Relaxed structures: Sn2PtS6

Sheets with different numbers of layers were taken from layered Sn2PtS6, stacked as in the bulk. Each sheet stands free in vacuum, and its atoms and in-plane lattice relaxed.

Sn2PtS6 (C2/m), relaxed in r2SCAN+D3(BJ)+SOC (our DFT code):
{"group": "C2/m", "cell": {"a": 13.136, "b": 3.622, "c": 8.434, "beta": 103.82}, "sites": [["Pt", "2c", 0, 0, 0.5], ["S", "4i", 0.0271, 0.5, 0.3272], ["S", "4i", 0.1382, 0, 0.0366], ["S", "4i", 0.1825, 0, 0.6286], ["Sn", "4i", 0.165, 0.5, 0.8333]]}

Sn2PtS6 (C2/m), relaxed in rev-vdW-DF2 (CP2K):
{"group": "C2/m", "cell": {"a": 12.789, "b": 3.689, "c": 8.375, "beta": 100.51}, "sites": [["Pt", "2c", 0, 0, 0.5], ["S", "4i", 0.0336, 0.5, 0.3271], ["S", "4i", 0.1338, 0, 0.0449], ["S", "4i", 0.1845, 0, 0.6235], ["Sn", "4i", 0.1626, 0.5, 0.8334]]}

A sheet of Sn2PtS6 (C2/m), 1 layer, relaxed in HSE06+D3 (VASP):
9
Lattice="9.4848 -0.0029 0 -0.6839 3.5392 0 0 0 16.0482" pbc="T T F"
S 7.751 3.333 6.546
S 4.913 0.949 6.643
S 1.788 2.181 6.746
Pt 3.017 0.583 8.024
Sn 9.121 1.762 8.041
Sn 5.714 2.94 8.007
S 3.562 2.524 9.303
S 1.12 0.216 9.405
S 7.084 1.369 9.503

A sheet of Sn2PtS6 (C2/m), 1 layer, relaxed in rVV10 (our DFT code):
9
Lattice="9.7021 -0.0008 0 -0.6988 3.6162 0 0 0 16.0482" pbc="T T F"
S 7.925 3.407 6.505
S 5.023 0.971 6.61
S 1.832 2.23 6.71
Pt 3.086 0.596 8.024
Sn 9.328 1.803 8.038
Sn 5.847 3.005 8.01
S 3.642 2.579 9.339
S 1.149 0.222 9.438
S 7.25 1.401 9.543

A sheet of Sn2PtS6 (C2/m), 1 layer, relaxed in r2SCAN+D3(BJ)+SOC (our DFT code):
9
Lattice="9.521 -0.0016 0 -0.686 3.5501 0 0 0 16.0482" pbc="T T F"
S 7.778 3.344 6.534
S 4.935 0.954 6.634
S 1.792 2.188 6.73
Pt 3.028 0.585 8.024
Sn 9.154 1.769 8.038
Sn 5.738 2.95 8.01
S 3.579 2.533 9.318
S 1.122 0.217 9.415
S 7.113 1.375 9.514

A sheet of Sn2PtS6 (C2/m), 1 layer, relaxed in rev-vdW-DF2 (CP2K):
9
Lattice="9.6568 0.0017 0 -0.6946 3.5944 0 0 0 16.0482" pbc="T T F"
S 7.888 3.388 6.504
S 4.981 0.963 6.614
S 1.843 2.22 6.717
Pt 3.072 0.594 8.024
Sn 9.295 1.796 8.036
Sn 5.811 2.987 8.012
S 3.606 2.561 9.331
S 1.162 0.225 9.434
S 7.218 1.395 9.545

A sheet of Sn2PtS6 (C2/m), 2 layers, relaxed in HSE06+D3 (VASP):
18
Lattice="9.4894 -0.0026 0 -0.6841 3.5404 0 0 0 21.6418" pbc="T T F"
S 7.76 3.336 6.37
S 4.927 0.952 6.477
S 1.804 2.185 6.572
Sn 5.727 2.943 7.839
Pt 3.029 0.585 7.854
Sn 9.137 1.766 7.86
S 3.571 2.526 9.131
S 1.126 0.218 9.223
S 7.105 1.373 9.327
S 4.968 0.96 12.315
S 1.457 2.118 12.419
S 7.817 3.347 12.51
Sn 2.936 0.567 13.782
Pt 9.044 1.748 13.788
Sn 5.662 2.93 13.803
S 0.78 0.151 15.07
S 7.146 1.381 15.165
S 3.628 2.537 15.272

A sheet of Sn2PtS6 (C2/m), 2 layers, relaxed in rVV10 (our DFT code):
18
Lattice="9.7328 0 0 -0.7007 3.6261 0 0 0 21.6418" pbc="T T F"
S 7.933 3.414 6.467
S 5.044 0.975 6.607
S 1.853 2.239 6.675
Pt 3.096 0.598 8.002
Sn 9.363 1.809 7.977
Sn 5.865 3.014 8.001
S 3.641 2.584 9.322
S 1.139 0.22 9.383
S 7.3 1.411 9.514
S 5.083 0.982 12.128
S 1.512 2.173 12.258
S 8.042 3.435 12.32
Pt 9.287 1.795 13.64
Sn 5.818 3.005 13.64
Sn 3.02 0.584 13.664
S 0.797 0.154 14.966
S 7.339 1.418 15.035
S 3.749 2.605 15.175

A sheet of Sn2PtS6 (C2/m), 2 layers, relaxed in r2SCAN+D3(BJ)+SOC (our DFT code):
18
Lattice="9.5313 -0.0009 0 -0.6865 3.5526 0 0 0 21.6418" pbc="T T F"
S 7.782 3.346 6.433
S 4.95 0.957 6.554
S 1.808 2.192 6.631
Pt 3.037 0.587 7.932
Sn 9.172 1.772 7.924
Sn 5.749 2.954 7.929
S 3.58 2.534 9.229
S 1.119 0.216 9.302
S 7.142 1.38 9.418
S 4.985 0.963 12.223
S 1.476 2.128 12.34
S 7.86 3.361 12.413
Sn 2.955 0.571 13.718
Pt 9.09 1.757 13.71
Sn 5.691 2.942 13.713
S 0.788 0.152 15.011
S 7.177 1.387 15.088
S 3.659 2.55 15.209

A sheet of Sn2PtS6 (C2/m), 2 layers, relaxed in rev-vdW-DF2 (CP2K):
18
Lattice="9.6964 0.003 0 -0.6969 3.6066 0 0 0 21.6418" pbc="T T F"
S 7.901 3.397 6.512
S 5.009 0.968 6.665
S 1.872 2.232 6.732
Sn 9.34 1.805 8.016
Pt 3.086 0.596 8.054
Sn 5.835 2.998 8.058
S 1.151 0.222 9.422
S 3.608 2.568 9.366
S 7.282 1.407 9.563
S 5.056 0.977 12.079
S 1.49 2.159 12.22
S 8.033 3.423 12.276
Sn 2.997 0.579 13.625
Pt 9.252 1.788 13.588
Sn 5.806 2.992 13.584
S 0.769 0.149 14.91
S 7.329 1.416 14.976
S 3.74 2.593 15.13
